Relaxed structures: TiFeO4

A uniaxial stress strained TiFeO4 along [110]. Positive strain is tensile. The atoms and the rest of the lattice relaxed, so that the only stress is the imposed one.

TiFeO4 (C222), -1.5% uniaxial strain along [110], spin-polarized, relaxed in PBEsol (VASP):
{"group": "C222", "cell": {"a": 5.246, "b": 9.56, "c": 5.139}, "sites": [["Fe", "2a", 0, 0, 0], ["Fe", "2c", 0, 0.5, 0.5], ["O", "4g", 0, 0.197, 0], ["O", "4h", 0, 0.3033, 0.5], ["O", "8l", 0.2499, 0.0412, 0.25], ["Ti", "4k", 0.25, 0.25, 0.2499]]}

TiFeO4 (C222), -0.75% uniaxial strain along [110], spin-polarized, relaxed in PBEsol (VASP):
{"group": "C222", "cell": {"a": 5.231, "b": 9.53, "c": 5.178}, "sites": [["Fe", "2a", 0, 0, 0], ["Fe", "2c", 0, 0.5, 0.5], ["O", "4g", 0, 0.1974, 0], ["O", "4h", 0, 0.3027, 0.5], ["O", "8l", 0.25, 0.0409, 0.25], ["Ti", "4k", 0.25, 0.25, 0.25]]}

TiFeO4 (C222), +0.75% uniaxial strain along [110], spin-polarized, relaxed in PBEsol (VASP):
{"group": "C222", "cell": {"a": 5.204, "b": 9.464, "c": 5.256}, "sites": [["Fe", "2b", 0, 0.5, 0], ["Fe", "2d", 0, 0, 0.5], ["O", "4g", 0, 0.3018, 0], ["O", "4h", 0, 0.1984, 0.5], ["O", "8l", 0.2496, 0.0403, 0.7495], ["Ti", "4k", 0.25, 0.25, 0.7498]]}

TiFeO4 (C222), +1.5% uniaxial strain along [110], spin-polarized, relaxed in PBEsol (VASP):
{"group": "F222", "cell": {"a": 5.191, "b": 5.295, "c": 9.433}, "sites": [["Fe", "4b", 0, 0, 0.5], ["O", "8g", 0, 0, 0.3012], ["O", "8h", 0.25, 0.25, 0.04], ["Ti", "4c", 0.25, 0.25, 0.25]]}

TiFeO4 (C222), +1.5% uniaxial strain along [110], other dimensions held, spin-polarized, relaxed in PBEsol (VASP):
{"group": "F222", "cell": {"a": 5.217, "b": 5.295, "c": 9.495}, "sites": [["Fe", "4b", 0, 0, 0.5], ["O", "8g", 0, 0, 0.3019], ["O", "8h", 0.25, 0.25, 0.0409], ["Ti", "4c", 0.25, 0.25, 0.25]]}
